Trigonal NbPtS4 from first principles

This crystal was built from NbSnS4 (P-3m1; itself made from SnS2 by substitution) by replacing Sn by Pt.

r2SCAN+D3(BJ): meta-GGA DFT (VASP), gave the structure
PBE+D3(BJ): plane-wave DFT (VASP), relaxed for itself
LDA: plane-wave DFT (GPAW), relaxed for itself

Computing times, on virtual CPUs of a shared server
Method | k-points | One run
r2SCAN+D3(BJ) (VASP) | 13×13×4 | not given
r2SCAN+D3(BJ) (GPAW) | 13×13×4 | 2.8 min on 8 CPUs
PBE+D3(BJ) (VASP) | 13×13×4 | not given
LDA (GPAW) | 13×13×4 | 2.9 min on 2 CPUs
r2SCAN+rVV10 (VASP) | 13×13×4 | not given
One run is the wall time to compute the 6-atom cell from scratch, at fixed geometry with those k-points, plus any analysis of its bands, orbitals and charges, which differs between methods.

The density of states is a broadened average over interpolated bands, and can be 20% or more from the value at the Fermi level itself. The formation energy's elemental references include the S8 molecule.

Property | Method and value
Formation energy (eV/atom) | r2SCAN+D3(BJ) gives −0.861, PBE+D3(BJ) gives −0.772, LDA gives −0.855
Volume per atom (Å³) | r2SCAN+D3(BJ) gives 19.25, PBE+D3(BJ) gives 18.39, LDA gives 17.79
Density of states at E_F (states/eV per atom) | r2SCAN+D3(BJ) gives 0.37, PBE+D3(BJ) gives 0.39, LDA gives 0.40

It has no band gap in r2SCAN+D3(BJ), and the states at the Fermi level are mainly Nb d.

The crystal is trigonal (P-3m1). Its primitive cell in POSCAR format:
NbPtS4
1.0
1.7308 -2.9978 0
1.7308 2.9978 0
0 0 11.1321
S Nb Pt
4 1 1
Direct
0.6667 0.3333 0.1144
0.3333 0.6667 0.3667
0.6667 0.3333 0.6333
0.3333 0.6667 0.8856
0 0 0.5
0 0 0